Relaxed structures: LaCrAsS

One point defect at a time was put into LaCrAsS: As-on-Cr antisite; Cr-on-As antisite; La vacancy. The perfect cell has 32 atoms. Its lattice was held, and the atoms relaxed.

A neutral As-on-Cr antisite in LaCrAsS (P4/nmm), 32-atom cell, spin-polarized, relaxed in PBEsol:
32
Lattice="0 9.0586 0 -9.0586 0 0 4.5293 4.5293 8.5044" pbc="T T T"
S -6.78 2.24 0.005
S -2.279 2.24 0.005
S 0 9.029 0.019
S -4.529 9.085 0.075
La -6.771 4.536 1.524
La -2.288 4.536 1.524
La -6.835 9.038 1.602
La -2.224 9.038 1.602
As 0 2.807 2.814
As -4.529 6.714 3.15
As -4.529 2.182 3.24
As 0 6.722 3.381
Cr -4.529 8.959 4.139
As 0 9.796 4.111
Cr -2.182 11.228 4.224
Cr 2.182 11.228 4.224
Cr -4.529 4.476 4.267
Cr -6.725 6.661 4.272
Cr -2.334 6.661 4.272
Cr 0 4.575 4.386
As -2.248 4.429 5.323
As 2.248 4.429 5.323
As -2.499 8.942 5.324
As 2.499 8.942 5.324
La 0 6.787 6.923
La -4.529 11.297 6.899
La -4.529 6.767 6.977
La 0 11.372 6.994
S 0 9.057 8.434
S -4.529 9.068 8.469
S -2.281 11.339 8.503
S 2.281 11.339 8.503

A neutral Cr-on-As antisite in LaCrAsS (P4/nmm), 32-atom cell, spin-polarized, relaxed in PBEsol:
{"group": "I4mm", "cell": {"a": 9.059, "c": 17.009}, "sites": [["As", "2a", 0, 0, 0.8115], ["As", "4b", 0, 0.5, 0.3042], ["As", "8c", 0.2461, 0.2461, 0.1908], ["Cr", "2a", 0, 0, 0.3174], ["Cr", "8d", 0, 0.2246, 0.2559], ["Cr", "8d", 0, 0.2462, 0.7476], ["La", "2a", 0, 0, 0.0964], ["La", "2a", 0, 0, 0.5857], ["La", "4b", 0, 0.5, 0.092], ["La", "8c", 0.2436, 0.2436, 0.907], ["S", "8d", 0, 0.2491, 0.0032], ["S", "8d", 0, 0.251, 0.4947]]}

A neutral La vacancy in LaCrAsS (P4/nmm), 32-atom cell, spin-polarized, relaxed in PBEsol:
{"group": "I4mm", "cell": {"a": 9.059, "c": 17.009}, "sites": [["As", "2a", 0, 0, 0.3044], ["As", "2a", 0, 0, 0.8146], ["As", "4b", 0, 0.5, 0.3071], ["As", "8c", 0.2461, 0.2461, 0.6908], ["Cr", "8d", 0, 0.2471, 0.7516], ["Cr", "8d", 0, 0.2491, 0.2449], ["La", "2a", 0, 0, 0.5888], ["La", "4b", 0, 0.5, 0.0864], ["La", "8c", 0.2418, 0.2418, 0.9123], ["S", "8d", 0, 0.239, 0.0069], ["S", "8d", 0, 0.2495, 0.4969]]}
